Crystal record: LaTiO2Se (P4/mmm)

This crystal was derived from LaTiO2S (P4/mmm; itself made from LaTiO3 by substitution) by replacing S by Se.

Structure relaxed by PBE in the program VASP. Relaxed separately: the machine-learned potential SevenNet-0.

Computing times, on virtual CPUs of a shared server
Method | k-points | One run
PBE (VASP) | 9×9×8 | 2 min on 1 CPU
SevenNet-0 | n/a | under 1 s on 1 CPU
One run is the wall time to compute the 5-atom cell from scratch, at fixed geometry with those k-points, plus any analysis of its bands, orbitals and charges, which differs between methods.

A machine-learned potential finds that this structure, once disturbed, distorts and gains at least 323 meV per atom. The density of states is a broadened average over interpolated bands, and can be 20% or more from the value at the Fermi level itself.

Property | Method and value
Formation energy (eV/atom) | PBE gives −2.311, SevenNet-0 gives −2.357
Volume per atom (Å³) | PBE gives 16.57, SevenNet-0 gives 16.56
Bulk modulus (GPa) | SevenNet-0 gives 141
Density of states at E_F (states/eV per atom) | PBE gives 0.40

It has no band gap in PBE, and the states at the Fermi level are mainly Ti d.

At 0 K, SevenNet-0 finds it unstable, with imaginary vibration at the zone centre (down to 254i cm⁻¹).

The crystal is tetragonal, P4/mmm (No. 123), with a = 4.062 Å, c = 5.022 Å. Its sites are O 2e (0, 1/2, 1/2); Se 1c (1/2, 1/2, 0); Ti 1d (1/2, 1/2, 1/2); La 1a (0, 0, 0).